Relaxed structures: LiFeP

One point defect at a time was put into LiFeP: Li-on-Fe antisite; O interstitial. The perfect cell has 24 atoms. Its lattice was held, and the atoms relaxed.

A neutral Li-on-Fe antisite in LiFeP (P4/nmm), 24-atom cell, relaxed in PBE (VASP):
{"group": "I-4m2", "cell": {"a": 7.382, "c": 11.724}, "sites": [["Fe", "2b", 0, 0, 0.5], ["Fe", "4f", 0, 0.5, 0.0026], ["Fe", "8g", 0.2463, 0.2463, 0], ["Li", "2a", 0, 0, 0], ["Li", "8i", 0, 0.2471, 0.3277], ["Li", "8i", 0, 0.256, 0.8257], ["P", "8i", 0, 0.2521, 0.6031], ["P", "8i", 0, 0.2624, 0.1096]]}

A neutral O interstitial in LiFeP (P4/nmm), 24-atom cell, relaxed in PBE (VASP):
25
Lattice="0 7.3822 0 -7.3822 0 0 3.6911 -3.6911 5.8619" pbc="T T T"
O -1.958 3.691 0.912
P -3.801 1.762 1.106
P 0.042 1.778 1.135
P -3.801 5.621 1.106
P 0.042 5.604 1.135
Li -5.554 0 1.848
Li -1.92 0 1.914
Li -5.507 3.691 1.906
Li -1.024 3.691 2.395
Li -3.745 -1.84 3.717
Li -3.745 1.84 3.717
Li 0.045 -1.688 3.783
Li 0.045 1.688 3.783
P 1.837 0 4.355
P -1.896 0 4.535
P 1.81 3.691 4.528
P -1.921 3.691 4.56
Fe -1.887 -1.836 5.71
Fe -1.887 1.836 5.71
Fe -3.755 3.691 5.737
Fe -0.037 3.691 5.67
Fe 1.808 -1.783 5.828
Fe 0.019 0 5.821
Fe 3.604 0 5.825
Fe 1.808 1.783 5.828
